Relaxed structures: Mg2AgZn

In Mg2AgZn, one Ag atom in 8 was replaced by Cu or Cd. All runs used one cell of 32 atoms, in which the atoms and the lattice relaxed.

Cu substituting for Ag in Mg2AgZn (Fm-3m), 1 in 8, relaxed in PBE:
{"group": "Fm-3m", "cell": {"a": 13.233}, "sites": [["Ag", "4a", 0, 0, 0], ["Ag", "24d", 0, 0.25, 0.25], ["Cu", "4b", 0, 0, 0.5], ["Mg", "32f", 0.1225, 0.1225, 0.3775], ["Mg", "32f", 0.1252, 0.1252, 0.1252], ["Zn", "8c", 0.25, 0.25, 0.25], ["Zn", "24e", 0, 0, 0.2497]]}

Cd substituting for Ag in Mg2AgZn (Fm-3m), 1 in 8, relaxed in PBE:
{"group": "Fm-3m", "cell": {"a": 13.318}, "sites": [["Ag", "4a", 0, 0, 0], ["Ag", "24d", 0, 0.25, 0.25], ["Cd", "4b", 0, 0, 0.5], ["Mg", "32f", 0.1247, 0.1247, 0.1247], ["Mg", "32f", 0.1275, 0.1275, 0.3725], ["Zn", "8c", 0.25, 0.25, 0.25], ["Zn", "24e", 0, 0, 0.2506]]}
